Crystal record: Zr4Ni2P5 (P-3m1)

The starting structure is that of Pr4Mn2As5 (P-3m1), with Mn replaced by Ni, Pr replaced by Zr, and As replaced by P.

VASP relaxed the atoms and the lattice in PBE, with PBE PAW potentials (P, Ni_pv, Zr_sv), a 520 eV cutoff, Gaussian smearing of 0.1 eV and 8×8×2 k-points along the computed cell's own vectors. The spins are collinear and spin–orbit coupling is left out, so no moment has an orbital part. An atom's moment is the part within a sphere round it, so the atoms' moments needn't add up to the cell's.

Computing times, on virtual CPUs of a shared Intel Xeon server
Method | k-points | Work | Runs | Total CPU time
PBE (VASP) | 8×8×2 | 1 cell of 11 atoms, relaxed | 6 | 1.9 h
A total includes any relaxation, mostly from another method's geometry, and further runs for band edges, spin states, other properties or references, whose cells and meshes can differ.

The PBE formation energy is against the pure elements, each relaxed by the same method, and has no fitted corrections. In a test on known compounds, such values lay typically 0.05 eV per atom from measured enthalpies, and over 0.18 in one case of ten. It doesn't show whether the crystal is stable against other compounds.

The crystal is trigonal, P-3m1 (No. 164), with a = 3.725 Å, c = 15.270 Å. These and the sites are of the conventional cell, and the computed one has 11 atoms.

Element | Site | Position | Spin moment in PBE (μB)
P | 2d | 1/3, 2/3, 0.4083 | 0.00
P | 2d | 2/3, 1/3, 0.2016 | 0.00
P | 1a | 0, 0, 0 | 0.00
Ni | 2d | 2/3, 1/3, 0.4427 | 0.00
Zr | 2d | 1/3, 2/3, 0.0985 | 0.00
Zr | 2c | 0, 0, 0.3029 | 0.00

Net spin moment of the 11-atom cell: PBE gives 0.01 μB
Formation energy: PBE gives −1.186 eV/atom
Volume: PBE gives 16.68 Å³ per atom

In PBE the state given has no atom with a moment of 0.1 μB or more, and no gap or one of under 0.1 eV. Its spins started with sizes of 1.5 μB on Ni. The crystal was first relaxed from a start with parallel spins, and two other patterns of signs were then tried at that geometry. Both ended with much the same moments as the first. An order that wasn't tried may lie lower. The relaxation kept the symmetry of the atoms and their starting spins. Any distortions of under 0.02 Å were then averaged out.